Relaxed structures: In2Al5P4As3

In In2Al5P4As3, every P atom was replaced by N or Sb. Each began in the structure of In2Al5P4As3, and the atoms and the lattice relaxed within its symmetry.

In2Al5P4As3 (R3m), relaxed in GAM (VASP):
{"group": "R3m", "cell": {"a": 4.041, "c": 69.766}, "sites": [["Al", "3a", 0, 0, 0.0014], ["Al", "3a", 0, 0, 0.1442], ["Al", "3a", 0, 0, 0.5697], ["Al", "3a", 0, 0, 0.7124], ["Al", "3a", 0, 0, 0.8552], ["As", "3a", 0, 0, 0.6051], ["As", "3a", 0, 0, 0.7479], ["As", "3a", 0, 0, 0.8909], ["In", "3a", 0, 0, 0.2876], ["In", "3a", 0, 0, 0.4303], ["P", "3a", 0, 0, 0.0355], ["P", "3a", 0, 0, 0.1782], ["P", "3a", 0, 0, 0.3245], ["P", "3a", 0, 0, 0.4672]]}

In2Al5P4As3 (R3m), relaxed in r2SCAN+SOC (our DFT code):
{"group": "R3m", "cell": {"a": 4.011, "c": 69.187}, "sites": [["Al", "3a", 0, 0, 0.1443], ["Al", "3a", 0, 0, 0.2873], ["Al", "3a", 0, 0, 0.4302], ["Al", "3a", 0, 0, 0.8559], ["Al", "3a", 0, 0, 0.9988], ["As", "3a", 0, 0, 0.1087], ["As", "3a", 0, 0, 0.2521], ["As", "3a", 0, 0, 0.395], ["In", "3a", 0, 0, 0.5699], ["In", "3a", 0, 0, 0.7129], ["P", "3a", 0, 0, 0.533], ["P", "3a", 0, 0, 0.676], ["P", "3a", 0, 0, 0.8215], ["P", "3a", 0, 0, 0.9645]]}

In2Al5P4As3 (R3m), relaxed in HSE06 (our DFT code):
{"group": "R3m", "cell": {"a": 4.011, "c": 69.161}, "sites": [["Al", "3a", 0, 0, 0.1443], ["Al", "3a", 0, 0, 0.2873], ["Al", "3a", 0, 0, 0.4302], ["Al", "3a", 0, 0, 0.8559], ["Al", "3a", 0, 0, 0.9988], ["As", "3a", 0, 0, 0.1088], ["As", "3a", 0, 0, 0.252], ["As", "3a", 0, 0, 0.395], ["In", "3a", 0, 0, 0.5699], ["In", "3a", 0, 0, 0.7128], ["P", "3a", 0, 0, 0.533], ["P", "3a", 0, 0, 0.6759], ["P", "3a", 0, 0, 0.8216], ["P", "3a", 0, 0, 0.9645]]}

In2Al5P4As3 (R3m), relaxed in LDA (CP2K):
{"group": "R3m", "cell": {"a": 3.976, "c": 68.529}, "sites": [["Al", "3a", 0, 0, 0.1443], ["Al", "3a", 0, 0, 0.2873], ["Al", "3a", 0, 0, 0.4302], ["Al", "3a", 0, 0, 0.856], ["Al", "3a", 0, 0, 0.9989], ["As", "3a", 0, 0, 0.1087], ["As", "3a", 0, 0, 0.252], ["As", "3a", 0, 0, 0.395], ["In", "3a", 0, 0, 0.5698], ["In", "3a", 0, 0, 0.7127], ["P", "3a", 0, 0, 0.533], ["P", "3a", 0, 0, 0.6759], ["P", "3a", 0, 0, 0.8216], ["P", "3a", 0, 0, 0.9645]]}

In2Al5N4As3 (R3m), unstable to distortion according to a learned potential, relaxed in PBEsol (our DFT code):
{"group": "R3m", "cell": {"a": 3.121, "c": 78.117}, "sites": [["Al", "3a", 0, 0, 0.1541], ["Al", "3a", 0, 0, 0.2937], ["Al", "3a", 0, 0, 0.4336], ["Al", "3a", 0, 0, 0.8527], ["Al", "3a", 0, 0, 0.9927], ["As", "3a", 0, 0, 0.1212], ["As", "3a", 0, 0, 0.2613], ["As", "3a", 0, 0, 0.4028], ["In", "3a", 0, 0, 0.5558], ["In", "3a", 0, 0, 0.6952], ["N", "3a", 0, 0, 0.5253], ["N", "3a", 0, 0, 0.6667], ["N", "3a", 0, 0, 0.8269], ["N", "3a", 0, 0, 0.9681]]}

In2Al5N4As3 (R3m), unstable to distortion according to a learned potential, relaxed in GAM (VASP):
{"group": "R3m", "cell": {"a": 3.108, "c": 84.71}, "sites": [["Al", "3a", 0, 0, 0.0105], ["Al", "3a", 0, 0, 0.1466], ["Al", "3a", 0, 0, 0.5652], ["Al", "3a", 0, 0, 0.7071], ["Al", "3a", 0, 0, 0.8434], ["As", "3a", 0, 0, 0.5939], ["As", "3a", 0, 0, 0.7371], ["As", "3a", 0, 0, 0.8753], ["In", "3a", 0, 0, 0.3101], ["In", "3a", 0, 0, 0.4457], ["N", "3a", 0, 0, 0.0332], ["N", "3a", 0, 0, 0.1707], ["N", "3a", 0, 0, 0.337], ["N", "3a", 0, 0, 0.4743]]}

In2Al5N4As3 (R3m), unstable to distortion according to a learned potential, relaxed in r2SCAN+SOC (our DFT code):
{"group": "R3m", "cell": {"a": 3.137, "c": 79.483}, "sites": [["Al", "3a", 0, 0, 0.1541], ["Al", "3a", 0, 0, 0.2937], ["Al", "3a", 0, 0, 0.4356], ["Al", "3a", 0, 0, 0.8521], ["Al", "3a", 0, 0, 0.992], ["As", "3a", 0, 0, 0.122], ["As", "3a", 0, 0, 0.2618], ["As", "3a", 0, 0, 0.4057], ["In", "3a", 0, 0, 0.5545], ["In", "3a", 0, 0, 0.6939], ["N", "3a", 0, 0, 0.5245], ["N", "3a", 0, 0, 0.6657], ["N", "3a", 0, 0, 0.8267], ["N", "3a", 0, 0, 0.9679]]}

In2Al5N4As3 (R3m), unstable to distortion according to a learned potential, relaxed in HSE06 (our DFT code):
{"group": "R3m", "cell": {"a": 3.13, "c": 79.3}, "sites": [["Al", "3a", 0, 0, 0.008], ["Al", "3a", 0, 0, 0.1478], ["Al", "3a", 0, 0, 0.5645], ["Al", "3a", 0, 0, 0.7063], ["Al", "3a", 0, 0, 0.8459], ["As", "3a", 0, 0, 0.5946], ["As", "3a", 0, 0, 0.7383], ["As", "3a", 0, 0, 0.8781], ["In", "3a", 0, 0, 0.3061], ["In", "3a", 0, 0, 0.4455], ["N", "3a", 0, 0, 0.0321], ["N", "3a", 0, 0, 0.1733], ["N", "3a", 0, 0, 0.3342], ["N", "3a", 0, 0, 0.4754]]}

In2Al5N4As3 (R3m), unstable to distortion according to a learned potential, relaxed in LDA (CP2K):
{"group": "R3m", "cell": {"a": 3.09, "c": 77.455}, "sites": [["Al", "3a", 0, 0, 0.1541], ["Al", "3a", 0, 0, 0.2937], ["Al", "3a", 0, 0, 0.4335], ["Al", "3a", 0, 0, 0.8527], ["Al", "3a", 0, 0, 0.9927], ["As", "3a", 0, 0, 0.1212], ["As", "3a", 0, 0, 0.2613], ["As", "3a", 0, 0, 0.4028], ["In", "3a", 0, 0, 0.5558], ["In", "3a", 0, 0, 0.6953], ["N", "3a", 0, 0, 0.5253], ["N", "3a", 0, 0, 0.6666], ["N", "3a", 0, 0, 0.8269], ["N", "3a", 0, 0, 0.9681]]}

In2Al5Sb4As3 (R3m), relaxed in PBEsol (our DFT code):
{"group": "R3m", "cell": {"a": 4.295, "c": 73.343}, "sites": [["Al", "3a", 0, 0, 0.0003], ["Al", "3a", 0, 0, 0.1396], ["Al", "3a", 0, 0, 0.2848], ["Al", "3a", 0, 0, 0.4299], ["Al", "3a", 0, 0, 0.8551], ["As", "3a", 0, 0, 0.1059], ["As", "3a", 0, 0, 0.2514], ["As", "3a", 0, 0, 0.3965], ["In", "3a", 0, 0, 0.5726], ["In", "3a", 0, 0, 0.7177], ["Sb", "3a", 0, 0, 0.5342], ["Sb", "3a", 0, 0, 0.6793], ["Sb", "3a", 0, 0, 0.8188], ["Sb", "3a", 0, 0, 0.964]]}

In2Al5Sb4As3 (R3m), relaxed in GAM (VASP):
{"group": "R3m", "cell": {"a": 4.392, "c": 75.078}, "sites": [["Al", "3a", 0, 0, 0.145], ["Al", "3a", 0, 0, 0.5701], ["Al", "3a", 0, 0, 0.7151], ["Al", "3a", 0, 0, 0.8602], ["Al", "3a", 0, 0, 0], ["As", "3a", 0, 0, 0.6032], ["As", "3a", 0, 0, 0.7483], ["As", "3a", 0, 0, 0.8936], ["In", "3a", 0, 0, 0.2823], ["In", "3a", 0, 0, 0.4274], ["Sb", "3a", 0, 0, 0.0361], ["Sb", "3a", 0, 0, 0.1812], ["Sb", "3a", 0, 0, 0.3211], ["Sb", "3a", 0, 0, 0.4662]]}

In2Al5Sb4As3 (R3m), relaxed in r2SCAN+SOC (our DFT code):
{"group": "R3m", "cell": {"a": 4.306, "c": 73.616}, "sites": [["Al", "3a", 0, 0, 0.0002], ["Al", "3a", 0, 0, 0.1396], ["Al", "3a", 0, 0, 0.2848], ["Al", "3a", 0, 0, 0.4298], ["Al", "3a", 0, 0, 0.8551], ["As", "3a", 0, 0, 0.106], ["As", "3a", 0, 0, 0.2515], ["As", "3a", 0, 0, 0.3965], ["In", "3a", 0, 0, 0.5726], ["In", "3a", 0, 0, 0.7177], ["Sb", "3a", 0, 0, 0.5342], ["Sb", "3a", 0, 0, 0.6793], ["Sb", "3a", 0, 0, 0.8188], ["Sb", "3a", 0, 0, 0.964]]}

In2Al5Sb4As3 (R3m), relaxed in LDA (CP2K):
{"group": "R3m", "cell": {"a": 4.26, "c": 72.742}, "sites": [["Al", "3a", 0, 0, 0.1448], ["Al", "3a", 0, 0, 0.5701], ["Al", "3a", 0, 0, 0.7151], ["Al", "3a", 0, 0, 0.8603], ["Al", "3a", 0, 0, 0.9998], ["As", "3a", 0, 0, 0.6035], ["As", "3a", 0, 0, 0.7486], ["As", "3a", 0, 0, 0.894], ["In", "3a", 0, 0, 0.2824], ["In", "3a", 0, 0, 0.4275], ["Sb", "3a", 0, 0, 0.036], ["Sb", "3a", 0, 0, 0.1811], ["Sb", "3a", 0, 0, 0.3208], ["Sb", "3a", 0, 0, 0.4659]]}
